Crystal record: Mn3Al4O6F6 (I-43m)

The starting structure is that of Zn3Sb4O6F6 (I-43m), with Zn replaced by Mn, and Sb replaced by Al.

VASP relaxed the atoms and the lattice in PBE+U, with PBE PAW potentials (O, F, Al, Mn_pv), a 520 eV cutoff, Gaussian smearing of 0.05 eV, U = 3.9 eV on Mn d and 4×4×4 k-points along the computed cell's own vectors. r2SCAN was run once at that geometry, with no U, from the same starting spins. The spins are collinear and spin–orbit coupling is left out, so no moment has an orbital part. An atom's moment is the part within a sphere round it, so the atoms' moments needn't add up to the cell's. In a test, such moments on V to Ni lay typically 0.2 to 0.4 μB from measured ordered moments. In a test, a search of spin orders like the one below ended with antiparallel spins for three in four known antiferromagnets, and with parallel ones for seven in eight ferromagnets.

Computing times, on virtual CPUs of a shared server
Method | k-points | Work | Runs | Total CPU time
PBE+U (VASP) | 4×4×4 | 1 cell of 19 atoms, relaxed | 4 | 95 min
r2SCAN (VASP) | 4×4×4 | 1 cell of 19 atoms, fixed geometry | 1 | 36 min
A total includes any relaxation, mostly from another method's geometry, and further runs for band edges, spin states, other properties or references, whose cells and meshes can differ.

A machine-learned potential finds that the relaxed structure, once disturbed, distorts and gains about 355 meV per atom or more. In a metal, r2SCAN tends to overstate moments. The PBE+U formation energy is against the pure elements, each relaxed by the same method but with no U on Mn. It includes the fitted corrections of Wang et al. (2021) that the Materials Project uses: −0.687 eV for each O, −0.462 eV for each F and −1.668 eV for each Mn. In a test on known compounds, such values lay typically 0.05 eV per atom from measured enthalpies, and over 0.18 in one case of ten. It doesn't show whether the crystal is stable against other compounds.

The crystal is cubic, I-43m (No. 217), with a = 8.408 Å. These and the sites are of the conventional cell, and the computed one has 19 atoms.

Element | Site | Position | Spin moment in PBE+U (μB) | Spin moment in r2SCAN (μB)
O | 12e | 0, 0, 0.2407 | 0.01 | 0.02
F | 12d | 0, 1/4, 1/2 | 0.03 | 0.05
Al | 8c | 0.1186, 0.1186, 0.8814 | 0.02 | 0.01
Mn | 6b | 0, 0, 1/2 | 4.62 | 4.52

Property | Method and value
Net spin moment of the 19-atom cell | PBE+U gives 14.97 μB, r2SCAN gives 14.60 μB
Formation energy | PBE+U gives −2.668 eV/atom
Volume | PBE+U gives 15.64 Å³ per atom

In PBE+U the state given has parallel spins, and no gap or one of under 0.1 eV. Its spins started with sizes of 5 μB on Mn. The crystal was first relaxed from a start with parallel spins, and one other pattern of signs was then tried at that geometry. The first state is the one given. The other had antiparallel spins that don't cancel, with a net moment of 4.96 μB for this cell, and lay within 1 meV per atom of Mn of it, above or below. So small a difference leaves the true order open. The relaxation kept the symmetry of the atoms and their starting spins. Any distortions of under 0.02 Å were then averaged out.